Relaxed structures: CdZn2S3

In CdZn2S3, every Zn atom was replaced by Mg or Hg. Each began in the structure of CdZn2S3, and the atoms and the lattice relaxed within its symmetry.

CdZn2S3 (I-4m2), relaxed in PBEsol (VASP):
{"group": "I-4m2", "cell": {"a": 3.879, "c": 16.714}, "sites": [["Cd", "2a", 0, 0, 0], ["S", "2d", 0, 0.5, 0.75], ["S", "4f", 0, 0.5, 0.0949], ["Zn", "4e", 0, 0, 0.3278]]}

CdZn2S3 (I-4m2), relaxed in rev-vdW-DF2 (CP2K):
{"group": "I-4m2", "cell": {"a": 3.937, "c": 16.926}, "sites": [["Cd", "2a", 0, 0, 0], ["S", "2d", 0, 0.5, 0.75], ["S", "4f", 0, 0.5, 0.0949], ["Zn", "4e", 0, 0, 0.3276]]}

CdMg2S3 (I-4m2), relaxed in PBEsol (VASP):
{"group": "I-4m2", "cell": {"a": 4.049, "c": 17.015}, "sites": [["Cd", "2a", 0, 0, 0], ["Mg", "4e", 0, 0, 0.3312], ["S", "2d", 0, 0.5, 0.75], ["S", "4f", 0, 0.5, 0.0883]]}

CdMg2S3 (I-4m2), relaxed in rev-vdW-DF2 (CP2K):
{"group": "I-4m2", "cell": {"a": 4.104, "c": 17.279}, "sites": [["Cd", "2a", 0, 0, 0], ["Mg", "4e", 0, 0, 0.3318], ["S", "2d", 0, 0.5, 0.75], ["S", "4f", 0, 0.5, 0.0881]]}

CdHg2S3 (I-4m2), relaxed in PBEsol (VASP):
{"group": "I-4m2", "cell": {"a": 4.156, "c": 17.567}, "sites": [["Cd", "2a", 0, 0, 0], ["Hg", "4e", 0, 0, 0.334], ["S", "2d", 0, 0.5, 0.75], ["S", "4f", 0, 0.5, 0.082]]}
